Monoclinic CaTiCd4Sb4 from first principles

This crystal was modelled from CaZrCd4Sb4 (P2/m; itself made from EuCd2Sb2 by substitution) by replacing Zr by Ti.

How was it computed?
We optimised the atoms and lattice with plane-wave PBEsol in VASP, keeping the symmetry. We then ran r2SCAN (VASP) on the result. For comparison we relaxed it with the machine-learned potential MACE-MPA-0.

Computing times, on virtual CPUs of a shared server
Method | k-points | One run
PBEsol (VASP) | 4×6×4 | 3.7 min on 8 CPUs
r2SCAN (VASP) | 4×6×4 | 5.6 min on 12 CPUs
MACE-MPA-0 | n/a | under 1 s on 1 CPU
One run is the wall time to compute the 10-atom cell from scratch, at fixed geometry with those k-points, plus any analysis of its bands, orbitals and charges, which differs between methods.

The density of states is a broadened average over interpolated bands, and can be 20% or more from the value at the Fermi level itself. In a related crystal, the density of states at E_F still moved on a denser k-mesh. The spins were started parallel, and another order may lie lower.

Where are the atoms?
data_CaTiCd4Sb4
_symmetry_space_group_name_H-M 'P2/m'
_symmetry_Int_Tables_number 10
_cell_length_a 7.196
_cell_length_b 4.728
_cell_length_c 7.615
_cell_angle_alpha 90
_cell_angle_beta 90.52
_cell_angle_gamma 90
loop_
_atom_site_label
_atom_site_fract_x
_atom_site_fract_y
_atom_site_fract_z
Ca1 0 0 0
Ti1 0 0.5 0.5
Cd1 0.5869 0 0.3055
Cd2 0.3306 0.5 0.1861
Sb1 0.1914 0 0.373
Sb2 0.7595 0.5 0.182

What does the calculation predict?
Property | PBEsol | MACE-MPA-0 | r2SCAN
Formation energy (eV/atom) | −0.184 | −0.205 | n/a
Spin moment per atom (μB) | 0.18 | n/a | 0.19
Volume per atom (Å³) | 25.91 | 27.12 | n/a
Bulk modulus (GPa) | n/a | 43 | n/a
Density of states at E_F (states/eV per atom) | 0.43 | n/a | 0.12

It has no band gap in PBEsol, and the states at the Fermi level are mainly Ti d.

What is known of its stability?
At 0 K, MACE-MPA-0 finds a vibration that is very soft or unstable.